Relaxed structures: Ca3Pd2Au

The outermost plane of Au on both faces of a (110) film of Ca3Pd2Au was replaced by Cu, Ag or Hg. The film has 18 atoms in its cell. They relaxed, at the in-plane lattice that an earlier step gave it.

A (110) film of Ca3Pd2Au, about 7 Å thick, relaxed in PBEsol:
18
Lattice="10.5575 0 0 0 4.942 0 0 0 17.942" pbc="T T F"
Ca 3.458 2.471 6.436
Ca 7.1 2.471 6.436
Ca 0 2.471 6.47
Au 5.279 0 6.642
Pd 1.742 0 6.725
Pd 8.816 0 6.725
Ca 0 0 8.971
Ca 3.452 0 8.971
Ca 7.105 0 8.971
Pd 1.754 2.471 8.971
Au 5.279 2.471 8.971
Pd 8.803 2.471 8.971
Pd 1.742 0 11.217
Pd 8.816 0 11.217
Au 5.279 0 11.3
Ca 0 2.471 11.472
Ca 3.458 2.471 11.506
Ca 7.1 2.471 11.506

A (110) film of Ca3Pd2Au, about 7 Å thick, with Cu for the outermost Au, relaxed in PBEsol:
18
Lattice="10.5575 0 0 0 4.942 0 0 0 18.0693" pbc="T T F"
Ca 0 2.471 6.528
Ca 3.46 2.471 6.531
Ca 7.097 2.471 6.531
Pd 1.769 0 6.793
Cu 5.279 0 6.807
Pd 8.788 0 6.793
Ca 0 0 9.035
Ca 3.453 0 9.035
Ca 7.105 0 9.035
Pd 1.733 2.471 9.035
Au 5.279 2.471 9.035
Pd 8.825 2.471 9.035
Pd 1.769 0 11.276
Cu 5.279 0 11.262
Pd 8.788 0 11.276
Ca 0 2.471 11.541
Ca 3.46 2.471 11.539
Ca 7.097 2.471 11.539

A (110) film of Ca3Pd2Au, about 7 Å thick, with Ag for the outermost Au, relaxed in PBEsol:
18
Lattice="10.5575 0 0 0 4.942 0 0 0 18.0693" pbc="T T F"
Ca 0 2.471 6.526
Ca 3.417 2.471 6.51
Ca 7.14 2.471 6.51
Ag 5.279 0 6.652
Pd 1.754 0 6.781
Pd 8.803 0 6.781
Ca 0 0 9.035
Ca 3.434 0 9.035
Ca 7.123 0 9.035
Pd 1.729 2.471 9.035
Au 5.279 2.471 9.035
Pd 8.828 2.471 9.035
Pd 1.754 0 11.289
Pd 8.803 0 11.289
Ag 5.279 0 11.417
Ca 0 2.471 11.543
Ca 3.417 2.471 11.56
Ca 7.14 2.471 11.56

A (110) film of Ca3Pd2Au, about 7 Å thick, with Hg for the outermost Au, relaxed in PBEsol:
18
Lattice="10.5575 0 0 0 4.942 0 0 0 18.0693" pbc="T T F"
Ca 0 2.471 6.494
Ca 3.379 2.471 6.541
Ca 7.179 2.471 6.541
Hg 5.279 0 6.639
Pd 1.692 0 6.749
Pd 8.866 0 6.749
Ca 0 0 9.035
Ca 3.371 0 9.035
Ca 7.186 0 9.035
Pd 1.674 2.471 9.035
Au 5.279 2.471 9.035
Pd 8.884 2.471 9.035
Pd 1.692 0 11.32
Pd 8.866 0 11.32
Hg 5.279 0 11.43
Ca 3.379 2.471 11.528
Ca 7.179 2.471 11.528
Ca 0 2.471 11.575
